BaSrIn4Sb4 (P-3m1)

BaSrIn4Sb4 was derived from BaSrIn4As4 (P-3m1; itself made from SrIn2As2 by substitution) by replacing As by Sb.

Structure relaxed by PBE in the program VASP. Relaxed separately: the machine-learned potential PET-OMat-S.

Computing times, on virtual CPUs of a shared server
Method | k-points | One run
PBE (VASP) | 7×7×2 | 4.9 min on 2 CPUs
PET-OMat-S | n/a | under 1 s on 1 CPU
One run is the wall time to compute the 10-atom cell from scratch, at fixed geometry with those k-points, plus any analysis of its bands, orbitals and charges, which differs between methods.

The crystal is trigonal, P-3m1 (No. 164), with a = 4.647 Å, c = 19.263 Å. Its sites are Sb 2d (2/3, 1/3, 0.3811), 2d (2/3, 1/3, 0.1091); Sr 1a (0, 0, 0); In 2d (1/3, 2/3, 0.1720), 2d (1/3, 2/3, 0.3196); Ba 1b (0, 0, 1/2). Sr has 6 Sb at 3.41 Å.

Formation energy (eV/atom): PBE gives −0.487, PET-OMat-S gives −0.477
Volume per atom (Å³): PBE gives 36.03, PET-OMat-S gives 36.04
Bulk modulus (GPa): PET-OMat-S gives 34

It has no band gap in PBE.

At 0 K, PET-OMat-S finds no imaginary vibration in a supercell of 40 atoms.